Relaxed structures: HfTi15Zn8N8

A second Hf atom was put on Ti sites at different distances from the first, in Hf-doped Ti2ZnN. All runs used one cell of 32 atoms, in which the atoms and the lattice relaxed.

HfTi15Zn8N8 (P3m1), relaxed in r2SCAN:
{"group": "P3m1", "cell": {"a": 6.038, "c": 13.342}, "sites": [["Hf", "1a", 0, 0, 0.5958], ["N", "1b", "1/3", "2/3", 0.0015], ["N", "1b", "1/3", "2/3", 0.4978], ["N", "3d", 0.3322, 0.1661, 0.0002], ["N", "3d", 0.3354, 0.1677, 0.4976], ["Ti", "1a", 0, 0, 0.9146], ["Ti", "1c", "2/3", "1/3", 0.0846], ["Ti", "1c", "2/3", "1/3", 0.4138], ["Ti", "3d", 0.002, 0.501, 0.582], ["Ti", "3d", 0.1662, 0.3324, 0.0845], ["Ti", "3d", 0.167, 0.334, 0.414], ["Ti", "3d", 0.5003, 0.0006, 0.9173], ["Zn", "1a", 0, 0, 0.2496], ["Zn", "1c", "2/3", "1/3", 0.7488], ["Zn", "3d", 0.0002, 0.5001, 0.2492], ["Zn", "3d", 0.1798, 0.3597, 0.7531]]}

HfTi15Zn8N8 (P3m1), relaxed in PBEsol:
{"group": "P3m1", "cell": {"a": 6.0, "c": 13.254}, "sites": [["Hf", "1a", 0, 0, 0.5958], ["N", "1b", "1/3", "2/3", 0.0015], ["N", "1b", "1/3", "2/3", 0.4978], ["N", "3d", 0.3322, 0.1661, 0.0003], ["N", "3d", 0.3356, 0.1678, 0.4974], ["Ti", "1a", 0, 0, 0.9149], ["Ti", "1c", "2/3", "1/3", 0.0844], ["Ti", "1c", "2/3", "1/3", 0.4138], ["Ti", "3d", 0.0018, 0.5009, 0.5817], ["Ti", "3d", 0.1662, 0.3323, 0.0844], ["Ti", "3d", 0.1669, 0.3338, 0.4141], ["Ti", "3d", 0.5003, 0.0006, 0.9176], ["Zn", "1a", 0, 0, 0.2496], ["Zn", "1c", "2/3", "1/3", 0.7488], ["Zn", "3d", 0.0001, 0.5001, 0.2491], ["Zn", "3d", 0.1798, 0.3596, 0.7532]]}

HfTi7Zn4N4 (C2/m), close pair, relaxed in r2SCAN:
{"group": "C2/m", "cell": {"a": 10.51, "b": 6.07, "c": 13.368, "beta": 90.0}, "sites": [["Hf", "4i", 0.0834, 0, 0.597], ["N", "4g", 0, 0.2483, 0], ["N", "4h", 0, 0.2531, 0.5], ["N", "4i", 0.249, 0.5, 0.5001], ["N", "4i", 0.2494, 0, 0.9986], ["Ti", "4i", 0.0828, 0, 0.9146], ["Ti", "4i", 0.0831, 0.5, 0.9172], ["Ti", "4i", 0.0843, 0.5, 0.5836], ["Ti", "8j", 0.1663, 0.2497, 0.0827], ["Ti", "8j", 0.1673, 0.2491, 0.4165], ["Zn", "4i", 0.0834, 0.5, 0.2504], ["Zn", "4i", 0.0969, 0, 0.2466], ["Zn", "8j", 0.1733, 0.2701, 0.7538]]}

HfTi7Zn4N4 (C2/m), close pair, relaxed in PBEsol:
{"group": "C2/m", "cell": {"a": 10.443, "b": 6.032, "c": 13.282, "beta": 90.0}, "sites": [["Hf", "4i", 0.0834, 0.5, 0.5971], ["N", "4g", 0, 0.2517, 0], ["N", "4h", 0, 0.2465, 0.5], ["N", "4i", 0.2488, 0, 0.5003], ["N", "4i", 0.2494, 0.5, 0.9987], ["Ti", "4i", 0.0828, 0.5, 0.9149], ["Ti", "4i", 0.083, 0, 0.9175], ["Ti", "4i", 0.0842, 0, 0.5836], ["Ti", "8j", 0.1663, 0.2503, 0.0824], ["Ti", "8j", 0.1672, 0.2509, 0.4168], ["Zn", "4i", 0.0834, 0, 0.2503], ["Zn", "4i", 0.0968, 0.5, 0.2464], ["Zn", "8j", 0.1732, 0.23, 0.7539]]}

HfTi7Zn4N4 (P-3m1), middle pair, relaxed in r2SCAN:
{"group": "P-3m1", "cell": {"a": 6.069, "c": 13.366}, "sites": [["Hf", "2d", "1/3", "2/3", 0.4025], ["N", "1a", 0, 0, 0], ["N", "1b", 0, 0, 0.5], ["N", "3e", 0, 0.5, 0], ["N", "3f", 0, 0.5, 0.5], ["Ti", "2d", "1/3", "2/3", 0.0854], ["Ti", "6i", 0.1652, 0.3303, 0.5835], ["Ti", "6i", 0.1675, 0.3349, 0.9173], ["Zn", "2d", "1/3", "2/3", 0.7492], ["Zn", "6i", 0.1528, 0.3056, 0.2462]]}

HfTi7Zn4N4 (P-3m1), middle pair, relaxed in PBEsol:
{"group": "P-3m1", "cell": {"a": 6.031, "c": 13.279}, "sites": [["Hf", "2d", "1/3", "2/3", 0.9022], ["N", "1a", 0, 0, 0], ["N", "1b", 0, 0, 0.5], ["N", "3e", 0, 0.5, 0], ["N", "3f", 0, 0.5, 0.5], ["Ti", "2d", "1/3", "2/3", 0.585], ["Ti", "6i", 0.1654, 0.3307, 0.0832], ["Ti", "6i", 0.1675, 0.3351, 0.4175], ["Zn", "2d", "1/3", "2/3", 0.2492], ["Zn", "6i", 0.1529, 0.3057, 0.746]]}

HfTi7Zn4N4 (Aem2), far pair, relaxed in r2SCAN:
{"group": "Aem2", "cell": {"a": 13.38, "b": 6.061, "c": 10.52}, "sites": [["Hf", "4c", 0.1564, 0.25, 0.4175], ["N", "4c", 0.2525, 0.25, 0.7506], ["N", "4c", 0.2538, 0.25, 0.2492], ["N", "8d", 0.2527, 0.0025, 0.0005], ["Ti", "4c", 0.1673, 0.25, 0.9155], ["Ti", "4c", 0.3362, 0.25, 0.5838], ["Ti", "4c", 0.3362, 0.25, 0.083], ["Ti", "8d", 0.1699, 0.0016, 0.6672], ["Ti", "8d", 0.336, 0.0012, 0.8336], ["Zn", "4a", 0, 0, 0.3174], ["Zn", "4b", 0.5, 0, 0.1671], ["Zn", "4c", 0.0043, 0.25, 0.0964], ["Zn", "4c", 0.4996, 0.25, 0.417]]}

HfTi7Zn4N4 (Aem2), far pair, relaxed in PBEsol:
{"group": "Aem2", "cell": {"a": 13.294, "b": 6.023, "c": 10.453}, "sites": [["Hf", "4c", 0.1564, 0.25, 0.4176], ["N", "4c", 0.2527, 0.25, 0.7506], ["N", "4c", 0.254, 0.25, 0.2491], ["N", "8d", 0.2531, 0.0026, 0.0006], ["Ti", "4c", 0.1678, 0.25, 0.9156], ["Ti", "4c", 0.3361, 0.25, 0.5838], ["Ti", "4c", 0.3363, 0.25, 0.083], ["Ti", "8d", 0.1704, 0.0015, 0.6671], ["Ti", "8d", 0.336, 0.0011, 0.8336], ["Zn", "4a", 0, 0, 0.3175], ["Zn", "4b", 0.5, 0, 0.1672], ["Zn", "4c", 0.0044, 0.25, 0.0961], ["Zn", "4c", 0.4995, 0.25, 0.4169]]}
